Relaxed structures: TiAg

In TiAg, every Ti atom was replaced by Al or Zr. Each began in the structure of TiAg, and the atoms and the lattice relaxed within its symmetry.

AlAg (P4/nmm), relaxed in LDA (VASP):
{"group": "P4/nmm", "origin": 2, "cell": {"a": 2.835, "c": 7.857}, "sites": [["Ag", "2c", 0.25, 0.25, 0.3663], ["Al", "2c", 0.25, 0.25, 0.8741]]}

AlAg (P4/nmm), relaxed in r2SCAN (our DFT code):
{"group": "P4/nmm", "origin": 2, "cell": {"a": 2.854, "c": 8.104}, "sites": [["Ag", "2c", 0.25, 0.25, 0.3638], ["Al", "2c", 0.25, 0.25, 0.8785]]}

ZrAg (P4/nmm), held on the lattice of TiAg, relaxed in PBEsol (our DFT code):
{"group": "P4/nmm", "origin": 2, "cell": {"a": 2.876, "c": 8.033}, "sites": [["Ag", "2c", 0.25, 0.25, 0.3887], ["Zr", "2c", 0.25, 0.25, 0.8646]]}

ZrAg (P4/nmm), held on the lattice of TiAg, relaxed in LDA (VASP):
{"group": "P4/nmm", "origin": 2, "cell": {"a": 2.843, "c": 7.936}, "sites": [["Ag", "2c", 0.25, 0.25, 0.389], ["Zr", "2c", 0.25, 0.25, 0.8639]]}
